Relaxed structures: Pd6Al5

In Pd6Al5, one Pd atom in 18 (13-fold site) was replaced by Cu or Cd. All runs used one cell of 33 atoms, in which the atoms and the lattice relaxed.

Pd6Al5 (C2/m), relaxed in r2SCAN:
{"group": "C2/m", "cell": {"a": 7.268, "b": 12.915, "c": 4.311, "beta": 126.32}, "sites": [["Al", "2c", 0, 0, 0.5], ["Al", "4g", 0, 0.1654, 0], ["Al", "4h", 0, 0.3303, 0.5], ["Pd", "4i", 0.2454, 0.5, 0.7459], ["Pd", "8j", 0.2478, 0.3369, 0.2476]]}

Pd6Al5 (C2/m), relaxed in PBEsol:
{"group": "C2/m", "cell": {"a": 7.238, "b": 12.881, "c": 4.301, "beta": 126.43}, "sites": [["Al", "2c", 0, 0, 0.5], ["Al", "4g", 0, 0.1659, 0], ["Al", "4h", 0, 0.3314, 0.5], ["Pd", "4i", 0.246, 0.5, 0.7464], ["Pd", "8j", 0.2478, 0.3371, 0.2476]]}

Pd6Al5 (C2/m), relaxed in HSE06:
{"group": "C2/m", "cell": {"a": 7.252, "b": 12.964, "c": 4.321, "beta": 126.47}, "sites": [["Al", "2c", 0, 0, 0.5], ["Al", "4g", 0, 0.1659, 0], ["Al", "4h", 0, 0.3308, 0.5], ["Pd", "4i", 0.2471, 0.5, 0.7475], ["Pd", "8j", 0.2486, 0.3369, 0.2483]]}

Cu substituting for Pd (13-fold site) in Pd6Al5 (C2/m), 1 in 18, relaxed in r2SCAN:
33
Lattice="-4.308 -5.8308 -0.0114 2.1529 2.9286 6.4609 -8.6164 5.8311 0.0136" pbc="T T T"
Pd -4.346 -1.493 -0.001
Pd -8.609 4.349 0.013
Pd -6.468 -1.455 2.118
Pd -2.158 -1.453 2.105
Al -8.613 0.007 2.133
Al 0.002 0.016 2.131
Pd -10.765 1.482 2.099
Pd -6.47 1.496 2.08
Pd -2.144 1.492 2.063
Pd -6.458 4.377 2.131
Al -4.307 -2.903 2.192
Al -4.312 0.036 2.171
Al -8.619 2.921 2.186
Al -4.305 2.896 2.214
Al -2.162 -2.903 4.31
Al -6.462 0.022 4.261
Al -2.165 0.032 4.254
Al -6.434 2.893 4.322
Al -2.178 2.898 4.321
Pd -8.611 4.392 4.346
Pd -4.304 4.369 4.347
Al -6.457 5.847 4.281
Pd -4.315 -1.404 4.356
Pd -8.618 1.461 4.351
Pd -0.007 1.451 4.361
Cu -4.313 1.383 4.466
Pd -2.142 -1.422 6.44
Pd -6.465 4.414 6.447
Pd -6.439 1.436 6.453
Al -8.607 2.922 6.459
Al -4.312 2.932 6.46
Al -0.009 2.921 6.452
Pd -2.159 4.403 6.458

Cu substituting for Pd (13-fold site) in Pd6Al5 (C2/m), 1 in 18, relaxed in PBEsol:
33
Lattice="-4.2977 -5.798 -0.0136 2.1491 2.9136 6.447 -8.5958 5.7983 0.0132" pbc="T T T"
Pd -4.332 -1.48 -0.002
Al -6.449 0.007 0
Pd -8.589 4.327 0.011
Pd -6.451 -1.446 2.11
Pd -2.154 -1.444 2.097
Al -8.592 0.009 2.133
Al 0.002 0.017 2.13
Pd -10.74 1.475 2.089
Pd -6.457 1.49 2.068
Pd -2.138 1.484 2.051
Pd -6.441 4.354 2.127
Al -4.297 -2.887 2.17
Al -4.302 0.04 2.173
Al -8.599 2.907 2.166
Al -4.294 2.88 2.199
Al -2.156 -2.886 4.292
Pd -4.305 -1.402 4.341
Al -6.447 0.023 4.262
Al -2.158 0.031 4.255
Pd -8.594 1.458 4.34
Al -6.413 2.876 4.305
Al -2.175 2.88 4.303
Pd -4.292 4.349 4.338
Pd -8.588 4.37 4.336
Al -6.44 5.817 4.284
Pd -0.006 1.442 4.351
Cu -4.302 1.362 4.483
Pd -2.137 -1.414 6.421
Pd -6.425 1.433 6.441
Al -8.586 2.907 6.442
Al -0.007 2.905 6.434
Pd -6.449 4.388 6.431
Pd -2.152 4.379 6.442

Cu substituting for Pd (13-fold site) in Pd6Al5 (C2/m), 1 in 18, relaxed in HSE06:
33
Lattice="-4.3231 -5.803 -0.0199 2.1561 2.9273 6.4936 -8.648 5.8042 0.031" pbc="T T T"
Pd -4.37 -1.474 -0.002
Al -6.486 0.026 0.02
Pd -8.646 4.338 0.035
Pd -6.495 -1.434 2.134
Pd -2.167 -1.434 2.116
Al 0.002 0.024 2.147
Pd -10.802 1.48 2.113
Pd -6.493 1.498 2.096
Pd -2.148 1.488 2.061
Al -4.323 -2.885 2.188
Al -8.647 0.015 2.159
Al -4.329 0.044 2.186
Al -8.652 2.909 2.204
Al -4.32 2.888 2.212
Pd -6.483 4.372 2.158
Al -2.172 -2.885 4.317
Al -6.502 0.024 4.289
Al -2.165 0.039 4.275
Al -6.471 2.887 4.342
Al -2.18 2.892 4.335
Al -6.484 5.829 4.323
Pd -4.327 -1.397 4.361
Pd -8.658 1.461 4.393
Pd -0.01 1.455 4.388
Pd -4.325 4.33 4.366
Pd -8.644 4.374 4.375
Cu -4.336 1.368 4.539
Pd -2.153 -1.413 6.46
Pd -6.467 1.46 6.489
Al -8.645 2.923 6.5
Al -0.014 2.918 6.481
Pd -6.49 4.399 6.485
Pd -2.164 4.388 6.488

Cu substituting for Pd (13-fold site) in Pd6Al5 (C2/m), 1 in 18, relaxed in HISS:
33
Lattice="-4.3151 -5.7972 -0.0198 2.1514 2.9247 6.4811 -8.6303 5.7972 0.0321" pbc="T T T"
Pd -4.364 -1.475 0
Al -6.474 0.025 0.022
Pd -8.629 4.332 0.038
Pd -6.483 -1.432 2.132
Pd -2.163 -1.432 2.113
Al 0.002 0.025 2.141
Pd -10.78 1.477 2.111
Pd -6.481 1.496 2.093
Pd -2.142 1.487 2.055
Al -4.314 -2.882 2.189
Al -8.63 0.014 2.154
Al -4.32 0.043 2.18
Al -8.635 2.904 2.204
Al -4.312 2.884 2.211
Pd -6.47 4.367 2.156
Al -2.168 -2.883 4.311
Al -6.489 0.023 4.279
Al -2.161 0.041 4.263
Al -6.46 2.883 4.337
Al -2.175 2.89 4.33
Al -6.472 5.823 4.313
Pd -4.318 -1.394 4.355
Pd -8.642 1.456 4.387
Pd -0.012 1.455 4.381
Pd -4.317 4.323 4.358
Pd -8.628 4.367 4.366
Cu -4.329 1.371 4.523
Pd -2.147 -1.412 6.447
Pd -6.454 1.458 6.477
Al -8.627 2.919 6.489
Al -0.014 2.916 6.47
Pd -6.477 4.394 6.473
Pd -2.16 4.383 6.477
